Relaxed structures: SrSnP

In SrSnP, every Sn atom was replaced by Si, Ga, Ge or Pb. Each began in the structure of SrSnP, and the atoms and the lattice relaxed within its symmetry.

SrSiP (P4/nmm), unstable to distortion according to a learned potential, relaxed in r2SCAN:
{"group": "P4/nmm", "origin": 2, "cell": {"a": 4.285, "c": 8.352}, "sites": [["P", "2c", 0.25, 0.25, 0.1825], ["Si", "2c", 0.25, 0.25, 0.4408], ["Sr", "2c", 0.25, 0.25, 0.8107]]}

SrSiP (P4/nmm), unstable to distortion according to a learned potential, relaxed in HSE06:
{"group": "P4/nmm", "origin": 2, "cell": {"a": 4.265, "c": 8.354}, "sites": [["P", "2c", 0.25, 0.25, 0.1839], ["Si", "2c", 0.25, 0.25, 0.442], ["Sr", "2c", 0.25, 0.25, 0.8119]]}

SrGaP (P4/nmm), unstable to distortion according to a learned potential, relaxed in PBEsol:
{"group": "P4/nmm", "origin": 2, "cell": {"a": 4.247, "c": 8.645}, "sites": [["Ga", "2c", 0.25, 0.25, 0.4409], ["P", "2c", 0.25, 0.25, 0.1795], ["Sr", "2c", 0.25, 0.25, 0.8271]]}

SrGaP (P4/nmm), unstable to distortion according to a learned potential, relaxed in HSE06:
{"group": "P4/nmm", "origin": 2, "cell": {"a": 4.33, "c": 8.778}, "sites": [["Ga", "2c", 0.25, 0.25, 0.4378], ["P", "2c", 0.25, 0.25, 0.1814], ["Sr", "2c", 0.25, 0.25, 0.8291]]}

SrGeP (P4/nmm), unstable to distortion according to a learned potential, relaxed in r2SCAN:
{"group": "P4/nmm", "origin": 2, "cell": {"a": 4.317, "c": 8.471}, "sites": [["Ge", "2c", 0.25, 0.25, 0.4441], ["P", "2c", 0.25, 0.25, 0.1802], ["Sr", "2c", 0.25, 0.25, 0.8149]]}

SrGeP (P4/nmm), unstable to distortion according to a learned potential, relaxed in HSE06:
{"group": "P4/nmm", "origin": 2, "cell": {"a": 4.3, "c": 8.496}, "sites": [["Ge", "2c", 0.25, 0.25, 0.445], ["P", "2c", 0.25, 0.25, 0.1814], ["Sr", "2c", 0.25, 0.25, 0.817]]}

SrPbP (P4/nmm), relaxed in HSE12s:
{"group": "P4/nmm", "origin": 2, "cell": {"a": 4.42, "c": 9.223}, "sites": [["P", "2c", 0.25, 0.25, 0.1711], ["Pb", "2c", 0.25, 0.25, 0.4461], ["Sr", "2c", 0.25, 0.25, 0.8399]]}

SrPbP (P4/nmm), relaxed in HSE06:
{"group": "P4/nmm", "origin": 2, "cell": {"a": 4.42, "c": 9.232}, "sites": [["P", "2c", 0.25, 0.25, 0.1707], ["Pb", "2c", 0.25, 0.25, 0.446], ["Sr", "2c", 0.25, 0.25, 0.8399]]}

SrGaP (P4/nmm), held on the lattice of SrSnP, relaxed in PBEsol:
{"group": "P4/nmm", "origin": 2, "cell": {"a": 4.32, "c": 8.888}, "sites": [["Ga", "2c", 0.25, 0.25, 0.4379], ["P", "2c", 0.25, 0.25, 0.1817], ["Sr", "2c", 0.25, 0.25, 0.8287]]}

SrGaP (P4/nmm), held on the lattice of SrSnP, relaxed in r2SCAN:
{"group": "P4/nmm", "origin": 2, "cell": {"a": 4.378, "c": 8.983}, "sites": [["Ga", "2c", 0.25, 0.25, 0.4358], ["P", "2c", 0.25, 0.25, 0.1837], ["Sr", "2c", 0.25, 0.25, 0.8278]]}

SrGaP (P4/nmm), held on the lattice of SrSnP, relaxed in HSE06:
{"group": "P4/nmm", "origin": 2, "cell": {"a": 4.36, "c": 9.012}, "sites": [["Ga", "2c", 0.25, 0.25, 0.4356], ["P", "2c", 0.25, 0.25, 0.1838], ["Sr", "2c", 0.25, 0.25, 0.8306]]}
